Relaxed structures: Sc2IrO6

Films of Sc2IrO6 with (001) faces were cut to different thicknesses. Each has the bulk's composition, and bare surfaces. The in-plane lattice was held at the bulk's, and all atoms relaxed.

Sc2IrO6 (P42/mnm), relaxed in PBEsol:
{"group": "P4_2/mnm", "cell": {"a": 4.714, "c": 9.338}, "sites": [["Ir", "2a", 0, 0, 0], ["O", "4f", 0.215, 0.785, 0.5], ["O", "8j", 0.1942, 0.8058, 0.1536], ["Sc", "4e", 0, 0, 0.3294]]}

The (001) surface of Sc2IrO6 (P42/mnm), 4.7 Å film, relaxed in r2SCAN:
9
Lattice="4.719 0 0 0 4.719 0 0 0 16.1863" pbc="T T F"
O 3.78 0.939 6.717
Sc 2.359 2.359 6.66
O 0.939 3.78 6.717
Ir 0 0 8.093
O 1.396 1.396 8.093
O 3.323 3.323 8.093
O 3.78 0.939 9.47
Sc 2.359 2.359 9.526
O 0.939 3.78 9.47

The (001) surface of Sc2IrO6 (P42/mnm), 4.7 Å film, relaxed in PBEsol:
9
Lattice="4.714 0 0 0 4.714 0 0 0 16.1863" pbc="T T F"
O 3.771 0.943 6.723
Sc 2.357 2.357 6.665
O 0.943 3.771 6.723
Ir 0 0 8.093
O 1.393 1.393 8.093
O 3.321 3.321 8.093
O 3.771 0.943 9.464
Sc 2.357 2.357 9.522
O 0.943 3.771 9.464

The (001) surface of Sc2IrO6 (P42/mnm), 9.3 Å film, relaxed in r2SCAN:
18
Lattice="4.719 0 0 0 4.719 0 0 0 20.8551" pbc="T T F"
O 3.78 0.939 6.671
Sc 2.359 2.359 6.736
O 0.939 3.78 6.671
Ir 0 0 8.004
O 1.372 1.372 8.091
O 3.347 3.347 8.091
O 3.809 0.91 9.476
O 0.91 3.809 9.476
Sc 2.359 2.359 9.76
Sc 0 0 11.095
O 1.45 1.45 11.379
O 3.269 3.269 11.379
O 3.731 0.988 12.764
O 0.988 3.731 12.764
Ir 2.359 2.359 12.851
Sc 0 0 14.119
O 1.421 1.421 14.184
O 3.298 3.298 14.184

The (001) surface of Sc2IrO6 (P42/mnm), 9.3 Å film, relaxed in PBEsol:
18
Lattice="4.714 0 0 0 4.714 0 0 0 20.8551" pbc="T T F"
O 3.772 0.941 6.69
O 0.941 3.772 6.69
Sc 2.357 2.357 6.754
Ir 0 0 8.017
O 1.371 1.371 8.102
O 3.343 3.343 8.102
O 3.802 0.912 9.482
O 0.912 3.802 9.482
Sc 2.357 2.357 9.767
Sc 0 0 11.088
O 1.445 1.445 11.373
O 3.269 3.269 11.373
O 3.728 0.986 12.754
Ir 2.357 2.357 12.838
O 0.986 3.728 12.754
Sc 0 0 14.102
O 1.416 1.416 14.165
O 3.298 3.298 14.165

The (001) surface of Sc2IrO6 (P42/mnm), 14.0 Å film, relaxed in r2SCAN:
27
Lattice="4.719 0 0 0 4.719 0 0 0 25.5239" pbc="T T F"
O 3.781 0.938 6.654
Sc 2.359 2.359 6.703
O 0.938 3.781 6.654
Ir 0 0 7.992
O 1.372 1.372 8.059
O 3.347 3.347 8.059
O 3.815 0.904 9.462
O 0.904 3.815 9.462
Sc 2.359 2.359 9.712
Sc 0 0 11.125
O 1.437 1.437 11.313
O 3.282 3.282 11.313
O 3.693 1.026 12.762
Ir 2.359 2.359 12.762
O 1.026 3.693 12.762
O 1.437 1.437 14.211
O 3.282 3.282 14.211
Sc 0 0 14.399
Sc 2.359 2.359 15.812
O 3.815 0.904 16.062
O 0.904 3.815 16.062
Ir 0 0 17.532
O 1.372 1.372 17.465
O 3.347 3.347 17.465
Sc 2.359 2.359 18.82
O 3.781 0.938 18.87
O 0.938 3.781 18.87

The (001) surface of Sc2IrO6 (P42/mnm), 14.0 Å film, relaxed in PBEsol:
27
Lattice="4.714 0 0 0 4.714 0 0 0 25.5239" pbc="T T F"
O 3.773 0.941 6.695
Sc 2.357 2.357 6.742
O 0.941 3.773 6.695
Ir 0 0 8.027
O 1.371 1.371 8.092
O 3.343 3.343 8.092
O 3.807 0.907 9.488
O 0.907 3.807 9.488
Sc 2.357 2.357 9.739
Sc 0 0 11.144
O 1.433 1.433 11.33
O 3.281 3.281 11.33
O 3.699 1.015 12.762
Ir 2.357 2.357 12.762
O 1.015 3.699 12.762
O 1.433 1.433 14.194
O 3.281 3.281 14.194
Sc 0 0 14.38
Sc 2.357 2.357 15.785
O 3.807 0.907 16.036
O 0.907 3.807 16.036
O 1.371 1.371 17.432
O 3.343 3.343 17.432
Ir 0 0 17.497
O 3.773 0.941 18.829
Sc 2.357 2.357 18.782
O 0.941 3.773 18.829

The (001) surface of Sc2IrO6 (P42/mnm), 18.7 Å film, relaxed in r2SCAN:
36
Lattice="4.719 0 0 0 4.719 0 0 0 30.1928" pbc="T T F"
O 3.781 0.938 6.633
O 0.938 3.781 6.633
Sc 2.359 2.359 6.685
Ir 0 0 7.971
O 1.371 1.371 8.04
O 3.348 3.348 8.04
O 3.814 0.905 9.44
O 0.905 3.814 9.44
Sc 2.359 2.359 9.697
Sc 0 0 11.099
O 1.438 1.438 11.298
O 3.281 3.281 11.298
O 3.694 1.025 12.733
O 1.025 3.694 12.733
Ir 2.359 2.359 12.753
O 1.446 1.446 14.201
O 3.273 3.273 14.201
Sc 0 0 14.342
Sc 2.359 2.359 15.85
O 3.806 0.913 15.992
O 0.913 3.806 15.992
Ir 0 0 17.44
O 1.334 1.334 17.46
O 3.385 3.385 17.46
O 3.798 0.921 18.895
O 0.921 3.798 18.895
Sc 2.359 2.359 19.094
Sc 0 0 20.496
O 1.455 1.455 20.752
O 3.264 3.264 20.752
O 3.731 0.988 22.153
Ir 2.359 2.359 22.222
O 0.988 3.731 22.153
Sc 0 0 23.508
O 1.421 1.421 23.559
O 3.298 3.298 23.559

The (001) surface of Sc2IrO6 (P42/mnm), 18.7 Å film, relaxed in PBEsol:
36
Lattice="4.714 0 0 0 4.714 0 0 0 30.1928" pbc="T T F"
O 3.773 0.941 6.695
Sc 2.357 2.357 6.744
O 0.941 3.773 6.695
Ir 0 0 8.026
O 1.371 1.371 8.093
O 3.343 3.343 8.093
O 3.807 0.907 9.486
O 0.907 3.807 9.486
Sc 2.357 2.357 9.744
Sc 0 0 11.138
O 1.434 1.434 11.335
O 3.28 3.28 11.335
O 3.7 1.014 12.754
Ir 2.357 2.357 12.773
O 1.014 3.7 12.754
O 1.442 1.442 14.203
O 3.272 3.272 14.203
Sc 0 0 14.343
Sc 2.357 2.357 15.85
O 3.799 0.915 15.99
O 0.915 3.799 15.99
Ir 0 0 17.419
O 1.343 1.343 17.439
O 3.371 3.371 17.439
O 3.791 0.923 18.857
O 0.923 3.791 18.857
Sc 2.357 2.357 19.055
Sc 0 0 20.449
O 1.45 1.45 20.707
O 3.264 3.264 20.707
O 3.728 0.986 22.1
O 0.986 3.728 22.1
Ir 2.357 2.357 22.167
Sc 0 0 23.449
O 1.416 1.416 23.498
O 3.298 3.298 23.498
